Tetragonal Zn3WN4 from first principles

The starting structure is a calculated one from the Alexandria database (agm003561427).

VASP relaxed the cell in r2SCAN, with PBE PAW potentials (N, Zn, W_sv), a 520 eV cutoff, Gaussian smearing of 0.1 eV. That geometry also served for the hybrid HSE06 (VASP).

Computing times, on virtual CPUs of a shared Intel Xeon server
Method | k-points | One run
r2SCAN (VASP) | 10×10×10 | 3.4 min on 6 CPUs
LC-ωPBE (VASP) | 4×4×4 | 18 min on 12 CPUs
HSE06 (VASP) | 6×6×6 | 67 min on 16 CPUs
One run is the wall time to compute the 8-atom cell from scratch, at fixed geometry with those k-points, plus any analysis of its bands, orbitals and charges, which differs between methods. Semilocal runs correct the energies, forces and stresses of LC-ωPBE (VASP) for a coarse k-mesh, and a single run's time leaves them out.

Spin-orbit coupling is left out of the gap, though the crystal holds W. A mobility here is the drift mobility that phonons alone allow, with no impurities, defects or alloy disorder; a Hall mobility can be 0.6 to 2 times that. It is from the Boltzmann equation at the r2SCAN geometry, with bands fitted to a separate HSE06 run and spin–orbit coupling added. The phonons and couplings are PBEsol's, as the program for them takes no meta-GGA. The phonons are adjusted to match the speeds of sound and zone-centre vibrations of r2SCAN (VASP), and PBEsol's permittivity is lowered by a rule tuned to measured ones. In tests with r2SCAN the mobility was 0.7 to 1.2 times the highest measured one for the purest crystals (Si, Ge, GaAs and InP). Across 33 crystals this ratio was typically 1.3, as it was with PBEsol, and between 0.8 and 5 in four cases out of five. A change of under about 10% can be numerical. For holes, two kinds of valley lie so close in energy that HSE06's usual error could change the mobility greatly.

The crystal is tetragonal (I-42m). Its primitive cell in POSCAR format:
Zn3WN4
1.0
-2.3117 2.3117 4.5645
2.3117 -2.3117 4.5645
2.3117 2.3117 -4.5645
N Zn W
4 3 1
Direct
0.1467 0.6156 0
0.3844 0.3844 0.5311
0.6156 0.1467 0
0.8533 0.8533 0.4689
0 0 0
0.25 0.75 0.5
0.75 0.25 0.5
0.5 0.5 0

Band gap (eV): r2SCAN gives 2.46, HSE06 gives 3.29
Formation energy (eV/atom): r2SCAN gives −0.432
Volume per atom (Å³): r2SCAN gives 12.20
Electron mobility at 300 K (mean over directions), in cm²/(V s): r2SCAN gives 67.4

In r2SCAN the gap is indirect; the valence edge is mainly N p and Zn d; the conduction edge is mainly W d and Zn s. LC-ωPBE typically makes a semiconductor's gap 4.5 eV too wide. The hybrid LC-ωPBE in the program VASP disagrees on the band gap, giving 8.39 eV.

A sample of this composition has been made, with a cell that fits Pmn21 (Rom et al., 2024).

At 0 K, r2SCAN finds no imaginary vibration at the zone centre.